Relaxed structures: Ga2Al3P4As

Hydrostatic pressure was applied to Ga2Al3P4As. The atoms and the lattice relaxed at each pressure.

Ga2Al3P4As (Imm2), relaxed in HSE06 (our DFT code):
{"group": "Imm2", "cell": {"a": 3.899, "b": 3.899, "c": 27.547}, "sites": [["Al", "2a", 0, 0, 0.1984], ["Al", "2a", 0, 0, 0.4029], ["Al", "2a", 0, 0, 0.7972], ["As", "2b", 0, 0.5, 0.8501], ["Ga", "2a", 0, 0, 0.0015], ["Ga", "2a", 0, 0, 0.5999], ["P", "2b", 0, 0.5, 0.0507], ["P", "2b", 0, 0.5, 0.2478], ["P", "2b", 0, 0.5, 0.4521], ["P", "2b", 0, 0.5, 0.6493]]}

Ga2Al3P4As (Imm2), relaxed in LDA (CP2K):
{"group": "Imm2", "cell": {"a": 3.862, "b": 3.862, "c": 27.265}, "sites": [["Al", "2a", 0, 0, 0.1982], ["Al", "2a", 0, 0, 0.4031], ["Al", "2a", 0, 0, 0.7972], ["As", "2b", 0, 0.5, 0.8502], ["Ga", "2a", 0, 0, 0.0017], ["Ga", "2a", 0, 0, 0.5998], ["P", "2b", 0, 0.5, 0.0507], ["P", "2b", 0, 0.5, 0.2477], ["P", "2b", 0, 0.5, 0.4524], ["P", "2b", 0, 0.5, 0.649]]}

Ga2Al3P4As (Imm2), at 2 GPa, relaxed in HSE06 (our DFT code):
{"group": "Imm2", "cell": {"a": 3.87, "b": 3.871, "c": 27.344}, "sites": [["Al", "2b", 0, 0.5, 0.1984], ["Al", "2b", 0, 0.5, 0.4029], ["Al", "2b", 0, 0.5, 0.7972], ["As", "2a", 0, 0, 0.8501], ["Ga", "2b", 0, 0.5, 0.0016], ["Ga", "2b", 0, 0.5, 0.5999], ["P", "2a", 0, 0, 0.0507], ["P", "2a", 0, 0, 0.2478], ["P", "2a", 0, 0, 0.4521], ["P", "2a", 0, 0, 0.6493]]}

Ga2Al3P4As (Imm2), at 2 GPa, relaxed in PBEsol (our DFT code):
{"group": "Imm2", "cell": {"a": 3.86, "b": 3.86, "c": 27.259}, "sites": [["Al", "2b", 0, 0.5, 0.1981], ["Al", "2b", 0, 0.5, 0.4032], ["Al", "2b", 0, 0.5, 0.7972], ["As", "2a", 0, 0, 0.8502], ["Ga", "2b", 0, 0.5, 0.0018], ["Ga", "2b", 0, 0.5, 0.5997], ["P", "2a", 0, 0, 0.0507], ["P", "2a", 0, 0, 0.2476], ["P", "2a", 0, 0, 0.4526], ["P", "2a", 0, 0, 0.6488]]}

Ga2Al3P4As (Imm2), at 2 GPa, relaxed in r2SCAN (our DFT code):
{"group": "Imm2", "cell": {"a": 3.867, "b": 3.867, "c": 27.319}, "sites": [["Al", "2b", 0, 0.5, 0.1983], ["Al", "2b", 0, 0.5, 0.403], ["Al", "2b", 0, 0.5, 0.7973], ["As", "2a", 0, 0, 0.8502], ["Ga", "2b", 0, 0.5, 0.0017], ["Ga", "2b", 0, 0.5, 0.5997], ["P", "2a", 0, 0, 0.0507], ["P", "2a", 0, 0, 0.2477], ["P", "2a", 0, 0, 0.4523], ["P", "2a", 0, 0, 0.649]]}

Ga2Al3P4As (Imm2), at 4 GPa, relaxed in HSE06 (our DFT code):
{"group": "Imm2", "cell": {"a": 3.844, "b": 3.845, "c": 27.158}, "sites": [["Al", "2b", 0, 0.5, 0.1984], ["Al", "2b", 0, 0.5, 0.4029], ["Al", "2b", 0, 0.5, 0.7972], ["As", "2a", 0, 0, 0.8501], ["Ga", "2b", 0, 0.5, 0.0016], ["Ga", "2b", 0, 0.5, 0.5999], ["P", "2a", 0, 0, 0.0507], ["P", "2a", 0, 0, 0.2478], ["P", "2a", 0, 0, 0.4521], ["P", "2a", 0, 0, 0.6493]]}

Ga2Al3P4As (Imm2), at 4 GPa, relaxed in PBEsol (our DFT code):
{"group": "Imm2", "cell": {"a": 3.833, "b": 3.834, "c": 27.068}, "sites": [["Al", "2b", 0, 0.5, 0.1981], ["Al", "2b", 0, 0.5, 0.4033], ["Al", "2b", 0, 0.5, 0.7971], ["As", "2a", 0, 0, 0.8502], ["Ga", "2b", 0, 0.5, 0.0018], ["Ga", "2b", 0, 0.5, 0.5997], ["P", "2a", 0, 0, 0.0507], ["P", "2a", 0, 0, 0.2476], ["P", "2a", 0, 0, 0.4526], ["P", "2a", 0, 0, 0.6488]]}

Ga2Al3P4As (Imm2), at 4 GPa, relaxed in r2SCAN (our DFT code):
{"group": "Imm2", "cell": {"a": 3.841, "b": 3.841, "c": 27.134}, "sites": [["Al", "2b", 0, 0.5, 0.1982], ["Al", "2b", 0, 0.5, 0.4031], ["Al", "2b", 0, 0.5, 0.7973], ["As", "2a", 0, 0, 0.8502], ["Ga", "2b", 0, 0.5, 0.0017], ["Ga", "2b", 0, 0.5, 0.5997], ["P", "2a", 0, 0, 0.0507], ["P", "2a", 0, 0, 0.2477], ["P", "2a", 0, 0, 0.4524], ["P", "2a", 0, 0, 0.649]]}

Ga2Al3P4As (Imm2), at 8 GPa, relaxed in HSE06 (our DFT code):
{"group": "Imm2", "cell": {"a": 3.798, "b": 3.799, "c": 26.83}, "sites": [["Al", "2b", 0, 0.5, 0.1984], ["Al", "2b", 0, 0.5, 0.403], ["Al", "2b", 0, 0.5, 0.7972], ["As", "2a", 0, 0, 0.8501], ["Ga", "2b", 0, 0.5, 0.0016], ["Ga", "2b", 0, 0.5, 0.5999], ["P", "2a", 0, 0, 0.0507], ["P", "2a", 0, 0, 0.2478], ["P", "2a", 0, 0, 0.4522], ["P", "2a", 0, 0, 0.6492]]}

Ga2Al3P4As (Imm2), at 8 GPa, relaxed in PBEsol (our DFT code):
{"group": "Imm2", "cell": {"a": 3.786, "b": 3.786, "c": 26.732}, "sites": [["Al", "2b", 0, 0.5, 0.1981], ["Al", "2b", 0, 0.5, 0.4033], ["Al", "2b", 0, 0.5, 0.7971], ["As", "2a", 0, 0, 0.8502], ["Ga", "2b", 0, 0.5, 0.0018], ["Ga", "2b", 0, 0.5, 0.5997], ["P", "2a", 0, 0, 0.0507], ["P", "2a", 0, 0, 0.2476], ["P", "2a", 0, 0, 0.4527], ["P", "2a", 0, 0, 0.6488]]}

Ga2Al3P4As (Imm2), at 8 GPa, relaxed in r2SCAN (our DFT code):
{"group": "Imm2", "cell": {"a": 3.795, "b": 3.795, "c": 26.807}, "sites": [["Al", "2a", 0, 0, 0.1982], ["Al", "2a", 0, 0, 0.4031], ["Al", "2a", 0, 0, 0.7973], ["As", "2b", 0, 0.5, 0.8502], ["Ga", "2a", 0, 0, 0.0017], ["Ga", "2a", 0, 0, 0.5997], ["P", "2b", 0, 0.5, 0.0507], ["P", "2b", 0, 0.5, 0.2477], ["P", "2b", 0, 0.5, 0.4524], ["P", "2b", 0, 0.5, 0.6489]]}

Ga2Al3P4As (Imm2), at 8 GPa, relaxed in LDA (CP2K):
{"group": "Imm2", "cell": {"a": 3.762, "b": 3.762, "c": 26.552}, "sites": [["Al", "2a", 0, 0, 0.1982], ["Al", "2a", 0, 0, 0.4031], ["Al", "2a", 0, 0, 0.7972], ["As", "2b", 0, 0.5, 0.8502], ["Ga", "2a", 0, 0, 0.0017], ["Ga", "2a", 0, 0, 0.5998], ["P", "2b", 0, 0.5, 0.0507], ["P", "2b", 0, 0.5, 0.2477], ["P", "2b", 0, 0.5, 0.4524], ["P", "2b", 0, 0.5, 0.6491]]}
